Computed properties of Al7PAs2Sb4 (R3m)

Al7PAs2Sb4 was derived from Ga7PAs2Sb4 (R3m; itself made from GaSb by substitution) by replacing Ga by Al.

We optimised the atoms and lattice with plane-wave r2SCAN in VASP, keeping the symmetry. We then ran G0W0@r2SCAN (VASP) on the result. For comparison we relaxed it with PBEsol (VASP).

Computing times, on virtual CPUs of a shared Intel Xeon server
Method | k-points | One run
r2SCAN (VASP) | 6×6×6 | 3.3 min on 4 CPUs
PBEsol (VASP) | 6×6×6 | 2.3 min on 2 CPUs
MS1 (VASP) | 6×6×6 | 8.9 min on 1 CPU
HSE06 (VASP) | 4×4×4 | 10 min on 16 CPUs
G0W0@r2SCAN (VASP) | 3×3×3 | 84 min on 16 CPUs
evGW@r2SCAN (VASP) | 3×3×3 | 1.7 h on 16 CPUs
One run is the wall time to compute the 14-atom cell from scratch, at fixed geometry with those k-points, plus any analysis of its bands, orbitals and charges, which differs between methods.

The G0W0@r2SCAN gap is rough, as its basis and k-mesh aren't fully converged. Spin-orbit coupling is left out of the properties listed below, though the crystal holds Sb. The formation energy's elemental references include orthorhombic P.

data_Al7PAs2Sb4
_symmetry_space_group_name_H-M 'R3m'
_symmetry_Int_Tables_number 160
_cell_length_a 4.199
_cell_length_b 4.199
_cell_length_c 72.141
_cell_angle_alpha 90
_cell_angle_beta 90
_cell_angle_gamma 120
loop_
_atom_site_label
_atom_site_fract_x
_atom_site_fract_y
_atom_site_fract_z
P1 0 0 0.1088
Al1 0 0 0.9985
Al2 0 0 0.7157
Al3 0 0 0.433
Al4 0 0 0.1417
Al5 0 0 0.859
Al6 0 0 0.5702
Al7 0 0 0.2813
As1 0 0 0.536
As2 0 0 0.2472
Sb1 0 0 0.6788
Sb2 0 0 0.396
Sb3 0 0 0.8221
Sb4 0 0 0.9616

Property | r2SCAN | G0W0@r2SCAN | PBEsol
Band gap (eV) | 0.75 | 1.34 | 0.31
Formation energy (eV/atom) | −0.371 | n/a | −0.213
Volume per atom (Å³) | 26.22 | n/a | 26.11
Harmonic-mean electron mass (m_e) | 0.178 | n/a | n/a

In r2SCAN the gap is direct; the valence edge is mainly Sb p; the conduction edge is mainly Al s and P s. evGW@r2SCAN tends to overestimate gaps. The self-consistent evGW@r2SCAN in the program VASP gives a band gap of 1.45 eV.

At 0 K, the machine-learned potential PET-OMAD-S finds no imaginary vibration in a supercell of 56 atoms.